MgSnP2C2 (Pmm2)

This crystal was derived from MgAlB2C2 (Pmm2; itself made from MgB2 by substitution) by replacing Al by In, then replacing B by P, then replacing In by Sn.

How was it computed?
We optimised the atoms and lattice with plane-wave PBEsol in VASP, keeping the symmetry. For comparison we relaxed it with the machine-learned potential PET-OMAD-S.

Computing times, on virtual CPUs of a shared server
Method | k-points | One run
PBEsol (VASP) | 15×7×6 | 2.1 min on 1 CPU
r2SCAN (VASP) | 15×7×6 | 3.1 min on 6 CPUs
PET-OMAD-S | n/a | under 1 s on 1 CPU
One run is the wall time to compute the 6-atom cell from scratch, at fixed geometry with those k-points, plus any analysis of its bands, orbitals and charges, which differs between methods.

An atom moved by 1.1 Å as the cell relaxed, so its bonds may not be those that it was built with. The cell's proportions changed by 26% as it relaxed. A machine-learned potential finds that this structure, once disturbed, distorts and gains at least 169 meV per atom. The density of states is a broadened average over interpolated bands, and can be 20% or more from the value at the Fermi level itself. The formation energy's elemental references include diamond-cubic C and orthorhombic P.

Where are the atoms?
The crystal is orthorhombic (Pmm2). Its primitive cell in fractional coordinates:
a, b, c = 2.629, 5.055, 8.493 Å; α, β, γ = 90°, 90°, 90°
P 0.5 0.5 0.8395
P 0 0.5 0.3348
C 0.5 0.5 0.6252
C 0 0.5 0.5491
Mg 0.5 0 0.9166
Sn 0 0 0.2348

What is known of its stability?
At 0 K, PET-OMAD-S finds it unstable, with imaginary vibration at the zone centre (down to 54i cm⁻¹). In PBEsol it is unstable against its elements.

What does the calculation predict?
Method | Formation energy (eV/atom) | Volume per atom (Å³) | Density of states at E_F (states/eV per atom)
PBEsol | 0.331 | 18.82 | 0.32
PET-OMAD-S | 0.305 | 19.09 | n/a

It has no band gap in PBEsol.